Relaxed structures: Cu4ZnSn

In Cu4ZnSn, every Zn atom was replaced by Mg, Ag, Cd or Hg. Each began in the structure of Cu4ZnSn, and the atoms and the lattice relaxed within its symmetry.

Cu4ZnSn (C2/m), relaxed in r2SCAN (VASP):
{"group": "C2/m", "cell": {"a": 8.674, "b": 3.399, "c": 5.895, "beta": 109.24}, "sites": [["Cu", "4i", 0.1685, 0.5, 0.8572], ["Cu", "4i", 0.1734, 0.5, 0.3118], ["Sn", "2c", 0, 0, 0.5], ["Zn", "2a", 0, 0, 0]]}

Cu4ZnSn (C2/m), relaxed in PBEsol (VASP):
{"group": "C2/m", "cell": {"a": 8.623, "b": 3.398, "c": 5.856, "beta": 109.3}, "sites": [["Cu", "4i", 0.1686, 0.5, 0.8567], ["Cu", "4i", 0.1735, 0.5, 0.3126], ["Sn", "2c", 0, 0, 0.5], ["Zn", "2a", 0, 0, 0]]}

Cu4MgSn (C2/m), relaxed in r2SCAN (VASP):
{"group": "C2/m", "cell": {"a": 9.008, "b": 3.385, "c": 5.959, "beta": 108.62}, "sites": [["Cu", "4i", 0.1783, 0.5, 0.8512], ["Cu", "4i", 0.18, 0.5, 0.3277], ["Mg", "2a", 0, 0, 0], ["Sn", "2c", 0, 0, 0.5]]}

Cu4MgSn (C2/m), relaxed in PBEsol (VASP):
{"group": "C2/m", "cell": {"a": 8.956, "b": 3.391, "c": 5.92, "beta": 108.65}, "sites": [["Cu", "4i", 0.1785, 0.5, 0.8502], ["Cu", "4i", 0.1799, 0.5, 0.3289], ["Mg", "2a", 0, 0, 0], ["Sn", "2c", 0, 0, 0.5]]}

Cu4AgSn (C2/m), relaxed in PBEsol (VASP):
{"group": "C2/m", "cell": {"a": 8.945, "b": 3.503, "c": 5.639, "beta": 108.6}, "sites": [["Ag", "2a", 0, 0, 0], ["Cu", "4i", 0.1771, 0.5, 0.8467], ["Cu", "4i", 0.1811, 0.5, 0.3312], ["Sn", "2c", 0, 0, 0.5]]}

Cu4CdSn (C2/m), unstable to distortion according to a learned potential, relaxed in PBEsol (VASP):
{"group": "C2/m", "cell": {"a": 9.228, "b": 3.2, "c": 6.274, "beta": 109.85}, "sites": [["Cd", "2a", 0, 0, 0], ["Cu", "4i", 0.1815, 0.5, 0.8463], ["Cu", "4i", 0.1852, 0.5, 0.3363], ["Sn", "2c", 0, 0, 0.5]]}

Cu4HgSn (C2/m), unstable to distortion according to a learned potential, relaxed in PBEsol (VASP):
{"group": "C2/m", "cell": {"a": 9.195, "b": 3.217, "c": 6.365, "beta": 110.34}, "sites": [["Cu", "4i", 0.1815, 0.5, 0.8456], ["Cu", "4i", 0.1865, 0.5, 0.3375], ["Hg", "2a", 0, 0, 0], ["Sn", "2c", 0, 0, 0.5]]}

Cu4MgSn (C2/m), held on the lattice of Cu4ZnSn, relaxed in r2SCAN (VASP):
{"group": "C2/m", "cell": {"a": 8.676, "b": 3.4, "c": 5.892, "beta": 109.23}, "sites": [["Cu", "4i", 0.1743, 0.5, 0.8501], ["Cu", "4i", 0.1766, 0.5, 0.3248], ["Mg", "2a", 0, 0, 0], ["Sn", "2c", 0, 0, 0.5]]}

Cu4MgSn (C2/m), held on the lattice of Cu4ZnSn, relaxed in PBEsol (VASP):
{"group": "C2/m", "cell": {"a": 8.625, "b": 3.395, "c": 5.86, "beta": 109.32}, "sites": [["Cu", "4i", 0.1744, 0.5, 0.8493], ["Cu", "4i", 0.1765, 0.5, 0.3259], ["Mg", "2a", 0, 0, 0], ["Sn", "2c", 0, 0, 0.5]]}
